Orthorhombic ZrTi2N from first principles

This crystal was derived from ZrTi2O (Cmmm) by replacing O by N.

We optimised the atoms and lattice with plane-wave r2SCAN in our DFT code, keeping the symmetry. For comparison we relaxed it with the hybrid HSE06 (our DFT code).

Computing times, on virtual CPUs of a shared AMD EPYC server
Method | k-points | One run
r2SCAN (our DFT code) | 10×10×13 | 74 s on 1 CPU
OFR2 (VASP) | 10×10×13 | not given
r2SCAN+rVV10+SOC (our DFT code) | 10×10×13 | 2.2 min on 2 CPUs
HSE06 (our DFT code) | 8×8×11 | 2.4 min on 6 CPUs
One run is the wall time to compute the 4-atom cell from scratch, at fixed geometry with those k-points, plus any analysis of its bands, orbitals and charges, which differs between methods.

The plasma energy is the unscreened one, from the bands' slopes on the Fermi surface, which was sampled on a fine grid of its own, and not on the k-mesh. It is not the plasmon's energy, which is shifted by transitions between bands. Among metals that have been measured, Drude fits to optical data mostly come within 10% of such values for simple and noble metals. They are up to about 40% lower for transition metals and their compounds, and lower still for strongly correlated ones. The mean over directions is a root mean square. The resistivity is only the part that phonons cause in a perfect, ordered crystal, by the Boltzmann equation with harmonic phonons and no thermal expansion. In tests, half of 74 compounds measured 1.1 to 2 times r2SCAN's value, or 1.2 to 2.1 times PBEsol's, in part from their defects. A quarter measured more, carbides often several times as much, and a few about a third less than was computed. The mean over directions is the inverse of the mean conductivity, and is near a polycrystal's value. HSE06 tends to make a metal's bands too wide and its moments too large, so a GGA is often nearer to measurement.

data_ZrTi2N
_symmetry_space_group_name_H-M 'Cmmm'
_symmetry_Int_Tables_number 65
_cell_length_a 4.664
_cell_length_b 8.492
_cell_length_c 3.058
_cell_angle_alpha 90
_cell_angle_beta 90
_cell_angle_gamma 90
loop_
_atom_site_label
_atom_site_fract_x
_atom_site_fract_y
_atom_site_fract_z
N1 0 0.5 0
Ti1 0 0.3395 0.5
Zr1 0 0 0

At 0 K, r2SCAN finds no imaginary vibration in a supercell of 108 atoms.

Property | r2SCAN | HSE06
Formation energy (eV/atom) | −1.120 | −1.095
Volume per atom (Å³) | 15.14 | 14.98
Resistivity from phonons at 300 K (mean over directions), in μΩ cm | 20.3 | n/a
Drude plasma energy (mean over directions), in eV | 3.51 | n/a

It has no band gap in r2SCAN, and the states at the Fermi level are mainly Ti d and Zr d. It has none in HSE06 either.